Cubic K2Fe2O3 from first principles

The starting structure is that of K2Sn2O3 (I213), with Sn replaced by Fe.

VASP relaxed the atoms and the lattice in PBE+U, with PBE PAW potentials (O, K_sv, Fe_pv), a 520 eV cutoff, Gaussian smearing of 0.05 eV, U = 5.3 eV on Fe d and 3×3×3 k-points along the computed cell's own vectors. r2SCAN was run once at that geometry, with no U, from the same starting spins. The spins are collinear and spin–orbit coupling is left out, so no moment has an orbital part. An atom's moment is the part within a sphere round it, so the atoms' moments needn't add up to the cell's. In a test, such moments on V to Ni lay typically 0.2 to 0.4 μB from measured ordered moments. In a test, a search of spin orders like the one below ended with antiparallel spins for three in four known antiferromagnets, and with parallel ones for seven in eight ferromagnets.

Computing times, on virtual CPUs of a shared Intel Xeon server
Method | k-points | Work | Runs | Total CPU time
PBE+U (VASP) | 3×3×3 | 1 cell of 28 atoms, relaxed | 10 | 5 h
r2SCAN (VASP) | 3×3×3 | 1 cell of 28 atoms, fixed geometry | 1 | 37 min
A total includes any relaxation, mostly from another method's geometry, and further runs for band edges, spin states, other properties or references, whose cells and meshes can differ.

The PBE+U formation energy is against the pure elements, each relaxed by the same method but with no U on Fe. It includes the fitted corrections of Wang et al. (2021) that the Materials Project uses: −0.687 eV for each O and −2.256 eV for each Fe. In a test on known compounds, such values lay typically 0.05 eV per atom from measured enthalpies, and over 0.18 in one case of ten. It doesn't show whether the crystal is stable against other compounds.

The crystal is cubic (I213). Its 28-atom cell in extended XYZ format, in Å:
28
Lattice="0 8.3802 0 -8.3802 0 0 0 0 8.3802" pbc="T T T"
O -2.095 3.761 4.19
O -6.285 0.429 4.19
O -4.19 2.095 0.429
O -4.619 4.19 6.285
O -7.951 4.19 2.095
O -4.19 6.285 3.761
O -6.285 7.951 0
O -2.095 4.619 0
O 0 6.285 4.619
O -0.429 0 2.095
O -3.761 0 6.285
O 0 2.095 7.951
K -6.077 6.077 1.887
K -2.303 1.887 2.303
K -6.493 2.303 6.077
K -6.077 2.303 2.303
K -1.887 1.887 6.077
K -6.493 6.077 6.493
K -2.303 6.493 1.887
K -1.887 6.493 6.493
Fe -7.887 0.494 0.494
Fe -4.684 0.494 7.887
Fe -0.494 3.697 0.494
Fe -7.887 7.887 3.697
Fe -3.697 4.684 4.684
Fe -0.494 4.684 3.697
Fe -4.684 7.887 4.684
Fe -3.697 3.697 7.887

Spin moments in μB, in the same order of atoms:
PBE+U: 0.00 0.00 0.00 0.00 0.00 0.00 0.00 0.00 0.00 0.00 0.00 0.00 0.00 0.00 0.00 0.00 0.00 0.00 0.00 0.00 3.65 −3.65 −3.65 −3.65 −3.65 3.65 3.65 3.65
r2SCAN: 0.00 0.00 0.00 0.00 0.00 0.00 0.00 0.00 0.00 0.00 0.00 0.00 0.00 0.00 0.00 0.00 0.00 0.00 0.00 0.00 3.48 −3.48 −3.48 −3.48 −3.48 3.48 3.48 3.48

Property | Method and value
Net spin moment of the 28-atom cell | PBE+U gives 0.00 μB, r2SCAN gives 0.00 μB
Formation energy | PBE+U gives −1.521 eV/atom
Volume | PBE+U gives 21.02 Å³ per atom

In PBE+U the state given has antiparallel spins that cancel, and a gap at the computed k-points. Its spins started with sizes of 5 μB on Fe. The cell was doubled to hold this order. The crystal was first relaxed from a start with parallel spins, and two other patterns of signs were then tried at that geometry. The lower lay 80 meV per atom of Fe below the first state, so it was relaxed in its turn and is the one given. The first had parallel spins, with a net moment of 32.00 μB for this cell. An order that wasn't tried may lie lower. The relaxation kept the symmetry of the atoms and their starting spins. Any distortions of under 0.02 Å were then averaged out.